Relaxed structures: Mg2ScTa

Biaxial strain was applied to Mg2ScTa in the (001) plane. Positive strain is tensile. Indices refer to the conventional cell of the ordered crystal (Pmm2). On the hexagonal axes of the simpler crystal in which Sc and Ta aren't told apart, (001) is of the type {10-10}. The atoms and the rest of the lattice relaxed, so that the only stress is the imposed one.

Mg2ScTa (Pmm2), -2% biaxial strain in the (001) plane, relaxed in PBEsol (VASP):
{"group": "Pmm2", "cell": {"a": 2.843, "b": 5.169, "c": 5.388}, "sites": [["Mg", "1b", 0, 0.5, 0.6921], ["Mg", "1d", 0.5, 0.5, 0.1707], ["Sc", "1c", 0.5, 0, 0.4874], ["Ta", "1a", 0, 0, 0.9832]]}

Mg2ScTa (Pmm2), -1% biaxial strain in the (001) plane, relaxed in PBEsol (VASP):
{"group": "Pmm2", "cell": {"a": 2.872, "b": 5.222, "c": 5.328}, "sites": [["Mg", "1b", 0, 0.5, 0.6889], ["Mg", "1d", 0.5, 0.5, 0.1688], ["Sc", "1c", 0.5, 0, 0.4898], ["Ta", "1a", 0, 0, 0.9858]]}

Mg2ScTa (Pmm2), +1% biaxial strain in the (001) plane, relaxed in PBEsol (VASP):
{"group": "Pmm2", "cell": {"a": 2.93, "b": 5.328, "c": 5.205}, "sites": [["Mg", "1b", 0, 0.5, 0.6812], ["Mg", "1d", 0.5, 0.5, 0.1643], ["Sc", "1c", 0.5, 0, 0.4957], ["Ta", "1a", 0, 0, 0.9921]]}

Mg2ScTa (Pmm2), +2% biaxial strain in the (001) plane, relaxed in PBEsol (VASP):
{"group": "Pmm2", "cell": {"a": 2.959, "b": 5.38, "c": 5.167}, "sites": [["Mg", "1b", 0, 0.5, 0.6782], ["Mg", "1d", 0.5, 0.5, 0.1622], ["Sc", "1c", 0.5, 0, 0.498], ["Ta", "1a", 0, 0, 0.9948]]}

Mg2ScTa (Pmm2), +2% biaxial strain in the (001) plane, other dimensions held, relaxed in PBEsol (VASP):
{"group": "Pmm2", "cell": {"a": 2.959, "b": 5.38, "c": 5.258}, "sites": [["Mg", "1b", 0, 0.5, 0.682], ["Mg", "1d", 0.5, 0.5, 0.1636], ["Sc", "1c", 0.5, 0, 0.4964], ["Ta", "1a", 0, 0, 0.9913]]}
